Crystal record: MoMnAs (F-43m)

The starting structure is a calculated one from the Open Quantum Materials Database.

Method
The geometry is from r2SCAN (our DFT code, 500 eV cutoff) under symmetry constraints. Values from PBEsol (our DFT code) and the machine-learned potential PET-OMat-S follow a separate relaxation.

Computing times, on virtual CPUs of a shared AMD EPYC server
Method | k-points | One run
r2SCAN (our DFT code) | 9×9×9 | 19 s on 1 CPU
r2SCAN (VASP) | 9×9×9 | not given
PBEsol (our DFT code) | 9×9×9 | 24 s on 1 CPU
r2SCAN+rVV10 (our DFT code) | 9×9×9 | 9.7 s on 1 CPU
TASK (VASP) | 9×9×9 | not given
HSEsol (our DFT code) | 5×5×5 | 24 s on 1 CPU
HSE06 (our DFT code) | 5×5×5 | 24 s on 1 CPU
HSE06 (VASP) | 5×5×5 | not given
PET-OMat-S | n/a | under 1 s on 1 CPU
PBEsol+DMFT (w2dynamics) | 10×10×10 | not given
One run is the wall time to compute the 3-atom cell from scratch, at fixed geometry with those k-points, plus any analysis of its bands, orbitals and charges, which differs between methods. DMFT's k-points and times are for primitive cells, which can have fewer atoms, and one run covers its bands and all the iterations of its loop.

The properties listed below are for a state with no moment on Mn. The formation energy's elemental references include antiferromagnetic fcc Mn.

Structure
The crystal is cubic (F-43m). Its primitive cell in fractional coordinates:
a, b, c = 3.966, 3.966, 3.966 Å; α, β, γ = 60°, 60°, 60°
Mn 0.75 0.75 0.75
As 0.5 0.5 0.5
Mo 0 0 0

Properties
Formation energy (eV/atom): r2SCAN gives −0.116, PBEsol gives −0.229, PET-OMat-S gives −0.191
Volume per atom (Å³): r2SCAN gives 14.70, PBEsol gives 14.48, PET-OMat-S gives 15.05
Bulk modulus (GPa): PBEsol gives 223, PET-OMat-S gives 176
Shear modulus (GPa): PBEsol gives 91, PET-OMat-S gives 87
Debye temperature from elasticity (K): PBEsol gives 444, PET-OMat-S gives 435
Highest TO phonon at Γ (cm⁻¹): PBEsol gives 289, PET-OMat-S gives 302

It has no band gap in r2SCAN. Dynamical mean-field theory (PBEsol+DMFT in w2dynamics; U = 6 eV and J = 0.76 eV on Mn d; U = 3.2 eV and J = 0.53 eV on Mo d; a static U of 2 eV on As p) describes the paramagnet at 600 K. Such results depend on U and J, and some true Mott insulators stay metals. The paramagnet is a Fermi liquid. It has a mass enhancement of 1.3 and no large unscreened d moment.

Stability
At 0 K, PBEsol finds no imaginary vibration at the zone centre.